Relaxed structures: AgCu2Sn

In AgCu2Sn, every Cu atom was replaced by Co, Ni or Au. Each began in the structure of AgCu2Sn, and the atoms and the lattice relaxed within its symmetry.

AgCu2Sn (Pmm2), relaxed in PBEsol (GPAW):
{"group": "Pmm2", "cell": {"a": 4.42, "b": 5.596, "c": 4.978}, "sites": [["Ag", "2g", 0, 0.2505, 0.1519], ["Cu", "1b", 0, 0.5, 0.6875], ["Cu", "1c", 0.5, 0, 0.3159], ["Cu", "2h", 0.5, 0.2509, 0.8364], ["Sn", "1a", 0, 0, 0.6571], ["Sn", "1d", 0.5, 0.5, 0.3628]]}

AgCu2Sn (Pmm2), relaxed in r2SCAN (VASP):
{"group": "Pmm2", "cell": {"a": 4.441, "b": 5.645, "c": 5.021}, "sites": [["Ag", "2g", 0, 0.2503, 0.1512], ["Cu", "1b", 0, 0.5, 0.6886], ["Cu", "1c", 0.5, 0, 0.3166], ["Cu", "2h", 0.5, 0.2512, 0.8354], ["Sn", "1a", 0, 0, 0.6577], ["Sn", "1d", 0.5, 0.5, 0.3639]]}

AgCu2Sn (Pmm2), relaxed in PBE (SIESTA):
{"group": "Pmm2", "cell": {"a": 4.528, "b": 5.703, "c": 5.129}, "sites": [["Ag", "2g", 0, 0.2508, 0.15], ["Cu", "1b", 0, 0.5, 0.6941], ["Cu", "1c", 0.5, 0, 0.3002], ["Cu", "2h", 0.5, 0.2521, 0.8419], ["Sn", "1a", 0, 0, 0.6526], ["Sn", "1d", 0.5, 0.5, 0.3692]]}

AgCo2Sn (Pmm2), spin-polarized, unstable to distortion according to a learned potential, relaxed in r2SCAN (VASP) (doubtful):
{"group": "Pmm2", "cell": {"a": 4.429, "b": 5.465, "c": 5.047}, "sites": [["Ag", "2g", 0, 0.2478, 0.15], ["Co", "1b", 0, 0.5, 0.6719], ["Co", "1c", 0.5, 0, 0.3811], ["Co", "2h", 0.5, 0.2684, 0.8201], ["Sn", "1a", 0, 0, 0.6645], ["Sn", "1d", 0.5, 0.5, 0.3423]]}

AgCo2Sn (Pmm2), spin-polarized, unstable to distortion according to a learned potential, relaxed in PBE (SIESTA):
{"group": "Pmm2", "cell": {"a": 4.441, "b": 5.46, "c": 5.08}, "sites": [["Ag", "2g", 0, 0.2489, 0.1464], ["Co", "1b", 0, 0.5, 0.6856], ["Co", "1c", 0.5, 0, 0.3352], ["Co", "2h", 0.5, 0.2576, 0.8338], ["Sn", "1a", 0, 0, 0.6525], ["Sn", "1d", 0.5, 0.5, 0.3662]]}

AgNi2Sn (Pmm2), relaxed in r2SCAN (VASP):
{"group": "Pmm2", "cell": {"a": 4.367, "b": 5.418, "c": 4.917}, "sites": [["Ag", "2g", 0, 0.2506, 0.1472], ["Ni", "1b", 0, 0.5, 0.6694], ["Ni", "1c", 0.5, 0, 0.3483], ["Ni", "2h", 0.5, 0.2499, 0.8294], ["Sn", "1a", 0, 0, 0.6594], ["Sn", "1d", 0.5, 0.5, 0.3697]]}

AgNi2Sn (Pmm2), relaxed in PBE (SIESTA):
{"group": "Pmm2", "cell": {"a": 4.427, "b": 5.499, "c": 5.023}, "sites": [["Ag", "2g", 0, 0.2508, 0.1454], ["Ni", "1b", 0, 0.5, 0.674], ["Ni", "1c", 0.5, 0, 0.3394], ["Ni", "2h", 0.5, 0.2482, 0.8325], ["Sn", "1a", 0, 0, 0.6563], ["Sn", "1d", 0.5, 0.5, 0.3745]]}

AgAu2Sn (Pmm2), relaxed in r2SCAN (VASP):
{"group": "Pmm2", "cell": {"a": 4.933, "b": 5.865, "c": 5.233}, "sites": [["Ag", "2g", 0, 0.2517, 0.1548], ["Au", "1b", 0, 0.5, 0.6571], ["Au", "1c", 0.5, 0, 0.3289], ["Au", "2h", 0.5, 0.2486, 0.8473], ["Sn", "1a", 0, 0, 0.6577], ["Sn", "1d", 0.5, 0.5, 0.3521]]}

AgAu2Sn (Pmm2), relaxed in PBE (SIESTA):
{"group": "Pmm2", "cell": {"a": 4.96, "b": 6.03, "c": 5.318}, "sites": [["Ag", "2g", 0, 0.2515, 0.1585], ["Au", "1b", 0, 0.5, 0.6696], ["Au", "1c", 0.5, 0, 0.3223], ["Au", "2h", 0.5, 0.2486, 0.8431], ["Sn", "1a", 0, 0, 0.656], ["Sn", "1d", 0.5, 0.5, 0.3489]]}

AgAu2Sn (Pmm2), held on the lattice of AgCu2Sn, relaxed in PBEsol (GPAW):
{"group": "Pmm2", "cell": {"a": 4.419, "b": 5.595, "c": 4.979}, "sites": [["Ag", "2g", 0, 0.2511, 0.1619], ["Au", "1b", 0, 0.5, 0.6586], ["Au", "1c", 0.5, 0, 0.3351], ["Au", "2h", 0.5, 0.2491, 0.8423], ["Sn", "1a", 0, 0, 0.6627], ["Sn", "1d", 0.5, 0.5, 0.3353]]}

AgAu2Sn (Pmm2), held on the lattice of AgCu2Sn, relaxed in r2SCAN (VASP):
{"group": "Pmm2", "cell": {"a": 4.44, "b": 5.645, "c": 5.021}, "sites": [["Ag", "2g", 0, 0.2509, 0.1614], ["Au", "1b", 0, 0.5, 0.6586], ["Au", "1c", 0.5, 0, 0.3348], ["Au", "2h", 0.5, 0.2492, 0.8423], ["Sn", "1a", 0, 0, 0.6623], ["Sn", "1d", 0.5, 0.5, 0.3368]]}

AgAu2Sn (Pmm2), held on the lattice of AgCu2Sn, relaxed in PBE (SIESTA):
{"group": "Pmm2", "cell": {"a": 4.528, "b": 5.702, "c": 5.13}, "sites": [["Ag", "2g", 0, 0.2511, 0.1597], ["Au", "1b", 0, 0.5, 0.6663], ["Au", "1c", 0.5, 0, 0.3281], ["Au", "2h", 0.5, 0.2494, 0.8438], ["Sn", "1a", 0, 0, 0.6569], ["Sn", "1d", 0.5, 0.5, 0.3416]]}
